Relaxed structures: GeSiO4

In GeSiO4, one Ge atom in 4 was replaced by Al, Ga or Sn. All runs used one cell of 24 atoms, in which the atoms and the lattice relaxed.

Al substituting for Ge in GeSiO4 (Cmmm), 1 in 4, relaxed in PBE (VASP):
{"group": "Immm", "cell": {"a": 6.097, "b": 6.215, "c": 11.171}, "sites": [["Al", "2a", 0, 0, 0], ["Ge", "2c", 0, 0, 0.5], ["Ge", "4i", 0, 0, 0.2465], ["O", "4g", 0, 0.3137, 0], ["O", "4h", 0, 0.3145, 0.5], ["O", "8l", 0, 0.3148, 0.2484], ["O", "8m", 0.2025, 0, 0.3747], ["O", "8m", 0.2058, 0, 0.124], ["Si", "4j", 0, 0.5, 0.1222], ["Si", "4j", 0, 0.5, 0.3738]]}
